Relaxed structures: YbRu2Si2

In YbRu2Si2, a fraction x of the Ru atoms was replaced by Ag. Every composition used one cell of 10 atoms with 4 of these sites, and the atoms and the lattice relaxed.

YbRu2Si2 (started in I4/mmm), relaxed in r2SCAN-L (VASP):
{"group": "Fmmm", "cell": {"a": 5.949, "b": 5.951, "c": 9.382}, "sites": [["Ru", "8f", 0.25, 0.25, 0.25], ["Si", "8i", 0, 0, 0.3663], ["Yb", "4a", 0, 0, 0]]}

YbRu2Si2 (started in I4/mmm), relaxed in HSE06 (our DFT code):
{"group": "Fmmm", "cell": {"a": 5.933, "b": 5.935, "c": 9.496}, "sites": [["Ru", "8f", 0.25, 0.25, 0.25], ["Si", "8i", 0, 0, 0.3612], ["Yb", "4a", 0, 0, 0]]}

Yb2AgRu3Si4 (C222), relaxed in PBEsol (our DFT code):
{"group": "C222", "cell": {"a": 5.777, "b": 9.911, "c": 5.775}, "sites": [["Ag", "2b", 0, 0.5, 0], ["Ru", "2a", 0, 0, 0], ["Ru", "2c", 0, 0.5, 0.5], ["Ru", "2d", 0, 0, 0.5], ["Si", "8l", 0.2369, 0.1268, 0.2635], ["Yb", "4k", 0.25, 0.25, 0.7501]]}

Yb2AgRu3Si4 (C222), relaxed in r2SCAN-L (VASP):
{"group": "C222", "cell": {"a": 5.871, "b": 9.912, "c": 5.867}, "sites": [["Ag", "2b", 0, 0.5, 0], ["Ru", "2a", 0, 0, 0], ["Ru", "2c", 0, 0.5, 0.5], ["Ru", "2d", 0, 0, 0.5], ["Si", "8l", 0.2359, 0.1254, 0.2653], ["Yb", "4k", 0.25, 0.25, 0.7529]]}

YbAgRuSi2 (F222), relaxed in r2SCAN (our DFT code) (doubtful):
{"group": "F222", "cell": {"a": 5.77, "b": 5.774, "c": 10.258}, "sites": [["Ag", "4c", 0.25, 0.25, 0.25], ["Ru", "4d", 0.25, 0.25, 0.75], ["Si", "8g", 0, 0, 0.384], ["Yb", "4a", 0, 0, 0]]}

YbAgRuSi2 (F222), relaxed in PBEsol (our DFT code):
{"group": "F222", "cell": {"a": 5.705, "b": 5.707, "c": 10.26}, "sites": [["Ag", "4c", 0.25, 0.25, 0.25], ["Ru", "4d", 0.25, 0.25, 0.75], ["Si", "8g", 0, 0, 0.3849], ["Yb", "4a", 0, 0, 0]]}

YbAgRuSi2 (F222), relaxed in r2SCAN-L (VASP):
{"group": "F222", "cell": {"a": 5.846, "b": 5.852, "c": 10.172}, "sites": [["Ag", "4c", 0.25, 0.25, 0.25], ["Ru", "4d", 0.25, 0.25, 0.75], ["Si", "8g", 0, 0, 0.3828], ["Yb", "4a", 0, 0, 0]]}

YbAgRuSi2 (F222), relaxed in HSE06 (our DFT code):
{"group": "F222", "cell": {"a": 5.782, "b": 5.786, "c": 10.342}, "sites": [["Ag", "4c", 0.25, 0.25, 0.25], ["Ru", "4d", 0.25, 0.25, 0.75], ["Si", "8g", 0, 0, 0.3823], ["Yb", "4a", 0, 0, 0]]}

Yb2Ag3RuSi4 (C222), relaxed in PBEsol (our DFT code):
{"group": "C222", "cell": {"a": 5.778, "b": 10.411, "c": 5.767}, "sites": [["Ag", "2b", 0, 0.5, 0], ["Ag", "2c", 0, 0.5, 0.5], ["Ag", "2d", 0, 0, 0.5], ["Ru", "2a", 0, 0, 0], ["Si", "8l", 0.2333, 0.1398, 0.2321], ["Yb", "4k", 0.25, 0.25, 0.7417]]}

Yb2Ag3RuSi4 (C222), relaxed in r2SCAN-L (VASP):
{"group": "C222", "cell": {"a": 5.949, "b": 10.29, "c": 5.958}, "sites": [["Ag", "2a", 0, 0, 0], ["Ag", "2b", 0, 0.5, 0], ["Ag", "2d", 0, 0, 0.5], ["Ru", "2c", 0, 0.5, 0.5], ["Si", "8l", 0.2303, 0.3617, 0.271], ["Yb", "4k", 0.25, 0.25, 0.76]]}

YbAg2Si2 (Fmmm), relaxed in r2SCAN (our DFT code) (doubtful):
{"group": "Fmmm", "cell": {"a": 5.886, "b": 5.895, "c": 10.673}, "sites": [["Ag", "8f", 0.25, 0.25, 0.25], ["Si", "8i", 0, 0, 0.3936], ["Yb", "4a", 0, 0, 0]]}

YbAg2Si2 (Fmmm), relaxed in PBEsol (our DFT code):
{"group": "Fmmm", "cell": {"a": 5.83, "b": 5.835, "c": 10.566}, "sites": [["Ag", "8f", 0.25, 0.25, 0.25], ["Si", "8i", 0, 0, 0.3925], ["Yb", "4a", 0, 0, 0]]}
